Crystal record: MnSb2O6 (P321)

The starting structure is Materials Project mp-22576.

Method
VASP relaxed the atoms and the lattice in PBE+U, with PBE PAW potentials (O, Mn_pv, Sb), a 520 eV cutoff, Gaussian smearing of 0.05 eV, U = 3.9 eV on Mn d and 3×3×5 k-points along the computed cell's own vectors. r2SCAN was run once at that geometry, with no U, from the same starting spins. The spins are collinear and spin–orbit coupling is left out, so no moment has an orbital part. An atom's moment is the part within a sphere round it, so the atoms' moments needn't add up to the cell's. In a test, such moments on V to Ni lay typically 0.2 to 0.4 μB from measured ordered moments. In a test, a search of spin orders like the one below ended with antiparallel spins for three in four known antiferromagnets, and with parallel ones for seven in eight ferromagnets.

Computing times, on virtual CPUs of a shared Intel Xeon server
Method | k-points | Work | Runs | Total CPU time
PBE+U (VASP) | 3×3×5 | 1 cell of 27 atoms, relaxed | 5 | 93 min
r2SCAN (VASP) | 3×3×5 | 1 cell of 27 atoms, fixed geometry | 1 | 63 min
A total includes any relaxation, mostly from another method's geometry, and further runs for band edges, spin states, other properties or references, whose cells and meshes can differ.

The PBE+U formation energy is against the pure elements, each relaxed by the same method but with no U on Mn. It includes the fitted corrections of Wang et al. (2021) that the Materials Project uses: −0.687 eV for each O and −1.668 eV for each Mn. In a test on known compounds, such values lay typically 0.05 eV per atom from measured enthalpies, and over 0.18 in one case of ten. It doesn't show whether the crystal is stable against other compounds.

Results
Net spin moment of the 27-atom cell: PBE+U gives 5.00 μB, r2SCAN gives 5.00 μB
Formation energy: PBE+U gives −1.974 eV/atom
Volume: PBE+U gives 12.34 Å³ per atom

In PBE+U the state given has antiparallel spins that don't cancel, and a gap at the computed k-points. Its spins started with sizes of 5 μB on Mn. The crystal was first relaxed from a start with parallel spins, and one other pattern of signs was then tried at that geometry. That lay 4 meV per atom of Mn below the first state, so it was relaxed in its turn and is the one given. The first had parallel spins, with a net moment of 15.00 μB for this cell. So small a difference leaves the true order open. The relaxation kept the symmetry of the atoms and their starting spins. Any distortions of under 0.02 Å were then averaged out.

Structure
The crystal is trigonal (P321). Its 27-atom cell in extended XYZ format, in Å:
27
Lattice="8.9476 0 0 -4.4738 7.7489 0 0 0 4.8048" pbc="T T T"
O 5.966 1.742 3.451
O 4.455 4.296 3.451
O 3 1.711 3.451
O 1.493 6.006 1.354
O -0.018 3.453 1.354
O -1.474 6.038 1.354
O 3.158 3.654 1.296
O 4.204 0.908 1.296
O 6.06 3.187 1.296
O -1.316 4.094 3.509
O 1.586 4.562 3.509
O -0.27 6.841 3.509
O -3.055 6.893 3.671
O 0.032 1.656 3.671
O 3.023 6.948 3.671
O 1.419 0.856 1.134
O 7.497 0.801 1.134
O 4.506 6.092 1.134
Mn -2.831 4.904 0
Mn 5.663 0 0
Mn 1.642 2.845 0
Sb 0 0 0
Sb 4.474 2.583 2.363
Sb 0 5.166 2.442
Sb -1.365 2.364 2.402
Sb 3.109 5.385 2.402
Sb 2.73 0 2.402

Spin moments in μB, in the same order of atoms:
PBE+U: 0.01 0.00 0.00 0.00 0.00 0.01 0.00 0.01 0.01 0.01 0.00 0.01 0.01 0.00 0.01 0.00 0.01 0.01 4.63 4.63 −4.63 0.00 0.01 0.01 0.01 0.01 0.01
r2SCAN: 0.02 0.01 0.00 0.01 0.00 0.02 −0.01 0.01 0.02 0.01 −0.01 0.02 0.01 −0.01 0.02 −0.01 0.01 0.02 4.56 4.56 −4.55 0.00 0.01 0.01 0.01 0.01 0.01

Experiment
The measured lattice constant a is 8.8035 Å (Werner et al., 2016; the middle of 7 reports), while PBE+U gives 8.948 Å. The measured lattice constant c is 4.7229 Å (Scott, 1987; the middle of 7 reports), while PBE+U gives 4.805 Å. The measured saturation moment per atom is 0.5444 μB at 2 K (Werner et al., 2016; it includes the orbital moment), while PBE+U gives 0.19 μB. The measured ordered moment of Mn is 4.12 μB at 6 K (Johnson et al., 2013; one of 2 reports; it includes the orbital moment), while PBE+U gives 4.63 μB. The measured magnetic order is antiferromagnetic (quoted by Chan et al., 2022).